Trigonal CsInCdCl6 from first principles

CsInCdCl6 was derived from CsScCdCl6 (P312) by replacing Sc by Ga, then replacing Ga by In.

How was it computed?
r2SCAN: meta-GGA DFT (VASP), gave the structure
G0W0@r2SCAN: many-body GW (VASP), at the r2SCAN geometry
PBEsol: plane-wave DFT (VASP), relaxed for itself

Computing times, on virtual CPUs of a shared Intel Xeon server
Method | k-points | One run
r2SCAN (VASP) | 5×5×4 | not given
r2SCAN (GPAW) | 5×5×4 | 21 min on 8 CPUs
PBEsol (VASP) | 5×5×4 | not given
SCAN (GPAW) | 5×5×4 | 15 min on 4 CPUs
MS1 (VASP) | 5×5×4 | not given
DD-PBE0 (VASP) | 3×3×2 | not given
HSE06 (VASP) | 3×3×2 | not given
G0W0@r2SCAN (VASP) | 3×3×2 | not given
evGW0@r2SCAN (VASP) | 2×2×2 | not given
One run is the wall time to compute the 9-atom cell from scratch, at fixed geometry with those k-points, plus any analysis of its bands, orbitals and charges, which differs between methods. One run of DD-PBE0 (VASP) leaves out the run for its permittivity. Semilocal runs correct the energies, forces and stresses of HSE06 (VASP) for a coarse k-mesh, and a single run's time leaves them out.

The G0W0@r2SCAN gap is rough, as its basis and k-mesh aren't fully converged.

Where are the atoms?
Trigonal, P312 (No. 149), with a = 6.717 Å, c = 7.820 Å
Cl 6l (0.6366, 0.0119, 0.312)
In 1f (2/3, 1/3, 1/2)
Cd 1d (1/3, 2/3, 1/2)
Cs 1a (0, 0, 0)

Cs has 6 Cl at 3.48 Å; Cd has 6 Cl at 2.64 Å; In has 6 Cl at 2.54 Å.

What does the calculation predict?
Property | r2SCAN | G0W0@r2SCAN | PBEsol
Band gap (eV) | 4.31 | 6.40 | 3.64
Formation energy (eV/atom) | −1.604 | n/a | −1.386
Volume per atom (Å³) | 33.95 | n/a | 33.05
Mean static permittivity | n/a | n/a | 6.5
Bulk modulus (GPa) | 17 | n/a | 17
Harmonic-mean electron mass (m_e) | 0.713 | n/a | 0.640

In r2SCAN the gap is nearly direct; the valence edge is mainly Cl p; the conduction edge is mainly In s and Cl p. The self-consistent evGW0@r2SCAN in the program VASP gives a band gap of 6.74 eV. Local-orbital LDA in the program SIESTA disagrees on the volume per atom, giving 30.22 Å³.

What is known of its stability?
At 0 K, PBEsol finds no imaginary vibration at the zone centre, though local-orbital LDA in the program SIESTA finds almost no stiffness against one strain.